Relaxed structures: PtAl2

In PtAl2, every Pt atom was replaced by Ti or Mo. Each began in the structure of PtAl2, and the atoms and the lattice relaxed within its symmetry.

TiAl2 (Fm-3m), relaxed in LDA (SIESTA):
{"group": "Fm-3m", "cell": {"a": 6.125}, "sites": [["Al", "8c", 0.25, 0.25, 0.25], ["Ti", "4a", 0, 0, 0]]}

MoAl2 (Fm-3m), spin-polarized, unstable to distortion according to a learned potential, relaxed in LDA (SIESTA) (doubtful):
{"group": "Fm-3m", "cell": {"a": 5.983}, "sites": [["Al", "8c", 0.25, 0.25, 0.25], ["Mo", "4a", 0, 0, 0]]}

TiAl2 (Fm-3m), held on the lattice of PtAl2, relaxed in PBEsol (GPAW):
{"group": "Fm-3m", "cell": {"a": 5.905}, "sites": [["Al", "8c", 0.25, 0.25, 0.25], ["Ti", "4a", 0, 0, 0]]}

TiAl2 (Fm-3m), held on the lattice of PtAl2, relaxed in PBE (VASP):
{"group": "Fm-3m", "cell": {"a": 5.944}, "sites": [["Al", "8c", 0.25, 0.25, 0.25], ["Ti", "4a", 0, 0, 0]]}

TiAl2 (Fm-3m), held on the lattice of PtAl2, relaxed in r2SCAN (VASP):
{"group": "Fm-3m", "cell": {"a": 5.901}, "sites": [["Al", "8c", 0.25, 0.25, 0.25], ["Ti", "4a", 0, 0, 0]]}

TiAl2 (Fm-3m), held on the lattice of PtAl2, relaxed in LDA (SIESTA):
{"group": "Fm-3m", "cell": {"a": 5.876}, "sites": [["Al", "8c", 0.25, 0.25, 0.25], ["Ti", "4a", 0, 0, 0]]}
